Relaxed structures: VNiSi

Films of VNiSi with (110) faces were cut to different thicknesses. Each has the bulk's composition, and bare surfaces. Indices refer to the conventional cell of the ordered crystal (F-43m). The in-plane lattice was held at the bulk's, and all atoms relaxed.

The (110) surface of VNiSi (F-43m), 3.8 Å film, spin-polarized, relaxed in PBEsol (Quantum ESPRESSO):
6
Lattice="5.4209 0 0 0 3.8331 0 0 0 14.9164" pbc="T T F"
Si 4.102 0 6.48
Ni 2.7 1.917 6.512
V 1.329 0 6.657
V 4.04 1.917 8.26
Ni 5.411 0 8.405
Si 1.391 1.917 8.436

The (110) surface of VNiSi (F-43m), 5.7 Å film, spin-polarized, relaxed in PBEsol (Quantum ESPRESSO):
9
Lattice="5.4209 0 0 0 3.8331 0 0 0 16.8328" pbc="T T F"
Si 4.088 0 6.451
V 1.339 0 6.564
Ni 2.691 1.917 6.596
Ni 0.021 0 8.416
Si 1.353 1.917 8.416
V 4.073 1.917 8.416
Ni 2.691 1.917 10.237
V 1.339 0 10.269
Si 4.088 0 10.382

The (110) surface of VNiSi (F-43m), 7.7 Å film, spin-polarized, relaxed in PBEsol (Quantum ESPRESSO):
12
Lattice="5.4209 0 0 0 3.8331 0 0 0 18.7492" pbc="T T F"
Si 4.113 0 6.424
V 1.316 0 6.556
Ni 2.69 1.917 6.603
Si 1.348 1.917 8.408
V 4.079 1.917 8.384
Ni 0.006 0 8.454
Si 4.058 0 10.341
Ni 2.716 1.917 10.295
V 1.369 0 10.366
Ni 5.4 0 12.146
V 4.027 1.917 12.193
Si 1.403 1.917 12.325

The (110) surface of VNiSi (F-43m), 9.6 Å film, spin-polarized, relaxed in PBEsol (Quantum ESPRESSO):
15
Lattice="5.4209 0 0 0 3.8331 0 0 0 20.6657" pbc="T T F"
Si 4.118 0 6.428
V 1.321 0 6.57
Ni 2.691 1.917 6.609
Si 1.341 1.917 8.411
V 4.069 1.917 8.39
Ni 0.003 0 8.452
V 1.378 0 10.333
Si 4.064 0 10.333
Ni 2.708 1.917 10.333
Ni 0.003 0 12.214
Si 1.341 1.917 12.255
V 4.069 1.917 12.276
V 1.321 0 14.095
Ni 2.691 1.917 14.056
Si 4.118 0 14.237
